YLu2ScO6 (P1)

This crystal was derived from Y3ScO6 (R-3) by replacing 66.7% of the Y by La in an ordered pattern, then replacing La by Lu.

Our DFT code relaxed the cell in PBEsol, with our DFT code's soft PAW datasets, plane waves to 420 eV, Gaussian smearing of 0.02 eV. That geometry also served for the hybrid HSE06 (VASP). A copy was also relaxed with the machine-learned potential SevenNet-0.

Computing times, on virtual CPUs of a shared AMD EPYC server
Method | k-points | One run
PBEsol (our DFT code) | 3×3×3 | 61 s on 1 CPU
r2SCAN (our DFT code) | 3×3×3 | 61 s on 1 CPU
HSE06 (VASP) | 2×2×2 | not given
HSE06+BSE (VASP) | 3×3×3 | not given
SevenNet-0 | n/a | under 1 s on 1 CPU
One run is the wall time to compute the 20-atom cell from scratch, at fixed geometry with those k-points, plus any analysis of its bands, orbitals and charges, which differs between methods. The time of a method with +BSE in its name includes its semilocal bands and screening, but not the run whose gap it borrows.

Property | Method and value
Band gap (eV) | PBEsol gives 4.27, HSE06 gives 6.08
Formation energy (eV/atom) | PBEsol gives −3.633, SevenNet-0 gives −3.661
Volume per atom (Å³) | PBEsol gives 13.41, SevenNet-0 gives 13.83
Mean static permittivity | PBEsol gives 13.4
Bulk modulus (GPa) | PBEsol gives 161, SevenNet-0 gives 150
Harmonic-mean electron mass (m_e) | PBEsol gives 0.479

In PBEsol the gap is direct; the valence edge is mainly O p. Excitons were added by the Bethe-Salpeter equation (HSE06+BSE, in VASP), on r2SCAN bands moved rigidly to the gap of HSE06. The equation's k-mesh and limited bands can put its refractive index 5% off, or 10% near the absorption edge. HSE06's gap is often 1 to 3 eV too narrow in a wide-gap crystal, and about 1 eV in a thin film, which puts the excitons too low by as much, and an index up to 15% too high. In HSE06+BSE, the mean refractive index at 589 nm is 2.01.

At 0 K, PBEsol finds no imaginary vibration at the zone centre.

The crystal is triclinic (P1). Its primitive cell in extended XYZ format, in Å:
20
Lattice="4.6428 2.6826 3.6028 -4.6414 2.6827 3.6009 0.0008 -5.3488 3.5894" pbc="T T T"
O 4.007 -1.175 5.885
O -4.047 1.205 4.944
O -1.014 4.1 5.893
O 1 -4.066 4.902
O -3.027 -2.894 5.908
O 3.063 2.912 4.954
O -0.756 1.698 4.34
O 0.737 -1.696 6.408
O -1.094 -1.494 4.336
O 1.114 1.461 6.431
O 1.845 -0.199 4.332
O -1.81 0.242 6.453
Sc 4.631 2.686 3.614
Sc 0.005 0.003 5.378
Lu -0.847 -3.207 5.813
Lu 3.212 0.867 5.826
Lu -2.36 2.365 5.82
Lu 2.356 -2.334 4.958
Y 0.858 3.22 4.969
Y -3.208 -0.854 4.974